Orthorhombic Zr5TiZn6 from first principles

The starting structure is a calculated one from the Alexandria database (agm006137544).

r2SCAN: meta-GGA DFT (our DFT code), gave the structure
HSE06: hybrid DFT (our DFT code), at the r2SCAN geometry
PBEsol: plane-wave DFT (our DFT code), relaxed for itself
SevenNet-0: machine-learned potential, relaxed for itself

Computing times, on virtual CPUs of a shared AMD EPYC server
Method | k-points | One run
r2SCAN (our DFT code) | 8×8×5 | 1.7 min on 1 CPU
r2SCAN (VASP) | 8×8×5 | not given
PBEsol (our DFT code) | 8×8×5 | 69 s on 1 CPU
r2SCAN+rVV10 (our DFT code) | 8×8×5 | 74 s on 1 CPU
HSE06 (our DFT code) | 8×8×5 | 1.8 min on 12 CPUs
HSE12 (our DFT code) | 8×8×5 | 2.5 min on 12 CPUs
SevenNet-0 | n/a | under 1 s on 1 CPU
One run is the wall time to compute the 12-atom cell from scratch, at fixed geometry with those k-points, plus any analysis of its bands, orbitals and charges, which differs between methods.

HSE06 tends to make a metal's bands too wide and its moments too large, so a GGA is often nearer to measurement. The density of states is a broadened average over interpolated bands, and can be 20% or more from the value at the Fermi level itself.

Property | Method and value
Formation energy (eV/atom) | r2SCAN gives −0.302, PBEsol gives −0.277, SevenNet-0 gives −0.236
Volume per atom (Å³) | r2SCAN gives 17.84, PBEsol gives 17.37, SevenNet-0 gives 18.15
Bulk modulus (GPa) | PBEsol gives 119
Density of states within 0.4 eV of E_F (states/eV per atom) | r2SCAN gives 0.49, HSE06 gives 0.33, PBEsol gives 0.56
Shear modulus (GPa) | PBEsol gives 50
Debye temperature from elasticity (K) | PBEsol gives 340
Highest phonon at Γ (cm⁻¹) | PBEsol gives 246, SevenNet-0 gives 182

It has no band gap in r2SCAN, and the states at the Fermi level are mainly Zr d and Ti d. It has none in HSE06 or HSE12 either.

At 0 K, PBEsol finds no imaginary vibration at the zone centre, though SevenNet-0 finds almost no stiffness against one strain.

The crystal is orthorhombic (Cmmm). Its primitive cell in POSCAR format:
Zr5TiZn6
1.0
2.3251 -6.9749 0
2.3251 6.9749 0
0 0 6.6009
Ti Zn Zr
1 6 5
Direct
0 0 0.5
0.5 0.5 0.2569
0.5 0.5 0.7431
0.838 0.162 0.2587
0.162 0.838 0.7413
0.162 0.838 0.2587
0.838 0.162 0.7413
0 0 0
0.6694 0.3306 0
0.3306 0.6694 0
0.6654 0.3346 0.5
0.3346 0.6654 0.5